Relaxed structures: KNaTaNbO6

In KNaTaNbO6, every Ta atom was replaced by V, Sb or Bi. Each began in the structure of KNaTaNbO6, and the atoms and the lattice relaxed within its symmetry.

KNaVNbO6 (Pmmm), held on the lattice of KNaTaNbO6, relaxed in PBE (VASP):
{"group": "Pmmm", "cell": {"a": 4.001, "b": 5.659, "c": 5.662}, "sites": [["K", "1f", 0.5, 0.5, 0], ["Na", "1d", 0.5, 0, 0.5], ["Nb", "1a", 0, 0, 0], ["O", "1b", 0.5, 0, 0], ["O", "1h", 0.5, 0.5, 0.5], ["O", "4u", 0, 0.2539, 0.2585], ["V", "1g", 0, 0.5, 0.5]]}
